Sr2ScBiO6 (C2/c)

Sr2ScBiO6 was built from Sr2ScTaO6 (C2/c; itself made from SrZrO3 by substitution) by replacing Ta by Bi.

How was it computed?
The geometry is from PBEsol (our DFT code, 420 eV cutoff) under symmetry constraints. Single-point runs followed with the hybrid PBE0 (VASP). Values from the machine-learned potential SevenNet-l3i5+D3(BJ) follow a separate relaxation.

Computing times, on virtual CPUs of a shared Intel Xeon (Granite Rapids) server
Method | k-points | One run
PBEsol (our DFT code) | 4×4×3 | 37 s on 1 CPU
SCAN (VASP) | 4×4×3 | not given
PBE0 (VASP) | 2×2×2 | not given
SevenNet-l3i5+D3(BJ) | n/a | 1.5 s on 1 CPU
One run is the wall time to compute the 20-atom cell from scratch, at fixed geometry with those k-points, plus any analysis of its bands, orbitals and charges, which differs between methods.

A machine-learned potential finds that this structure, once disturbed, distorts and gains at least 11 meV per atom. The PBE0 k-mesh misses a band edge, which was reached by a step of 0.18 eV along the PBEsol bands. Spin-orbit coupling is left out of the properties listed below, though the crystal holds Bi.

Where are the atoms?
data_Sr2ScBiO6
_symmetry_space_group_name_H-M 'C2/c'
_symmetry_Int_Tables_number 15
_cell_length_a 8.132
_cell_length_b 8.214
_cell_length_c 8.195
_cell_angle_alpha 90
_cell_angle_beta 90.04
_cell_angle_gamma 90
loop_
_atom_site_label
_atom_site_fract_x
_atom_site_fract_y
_atom_site_fract_z
O1 0.2986 0.2536 0.251
O2 0.0005 0.2101 0.454
O3 0.2063 0.5009 0.0009
Sc1 0.25 0.75 0
Sr1 0 0.0134 0.75
Sr2 0 0.4918 0.25
Bi1 0.25 0.25 0

What does the calculation predict?
Method | Band gap (eV) | Formation energy (eV/atom) | Volume per atom (Å³) | Harmonic-mean electron mass (m_e)
PBEsol | 1.93 | −2.515 | 13.69 | 0.537
PBE0 | 4.22 | n/a | n/a | n/a
SevenNet-l3i5+D3(BJ) | n/a | −2.542 | 14.05 | n/a

In PBEsol the gap is indirect; the valence edge is mainly O p; the conduction edge is mainly Bi s, O p and Sc d.

What is known of its stability?
At 0 K, PBEsol finds it unstable, with imaginary vibration at the zone centre (down to 88i cm⁻¹).